Relaxed structures: InSb

In InSb, one Sb atom in 16 was replaced by Ge, As or Se. All runs used one cell of 32 atoms, in which the atoms and the lattice relaxed.

Ge substituting for Sb in InSb (F-43m), 1 in 16, relaxed in PBEsol:
{"group": "I-43m", "cell": {"a": 12.98}, "sites": [["Ge", "2a", 0, 0, 0], ["In", "8c", 0.1168, 0.1168, 0.1168], ["In", "24g", 0.1257, 0.1257, 0.6258], ["Sb", "6b", 0, 0, 0.5], ["Sb", "24g", 0.0016, 0.2482, 0.2482]]}

As substituting for Sb in InSb (F-43m), 1 in 16, relaxed in PBEsol:
{"group": "I-43m", "cell": {"a": 12.983}, "sites": [["As", "2a", 0, 0, 0], ["In", "8c", 0.1188, 0.1188, 0.1188], ["In", "24g", 0.1249, 0.374, 0.374], ["Sb", "6b", 0, 0, 0.5], ["Sb", "24g", 0.0001, 0.2481, 0.2481]]}

Se substituting for Sb in InSb (F-43m), 1 in 16, relaxed in PBEsol:
{"group": "I-43m", "cell": {"a": 13.033}, "sites": [["In", "8c", 0.1233, 0.1233, 0.8767], ["In", "24g", 0.124, 0.3742, 0.6258], ["Sb", "6b", 0, 0, 0.5], ["Sb", "24g", 0.0015, 0.2488, 0.2488], ["Se", "2a", 0, 0, 0]]}
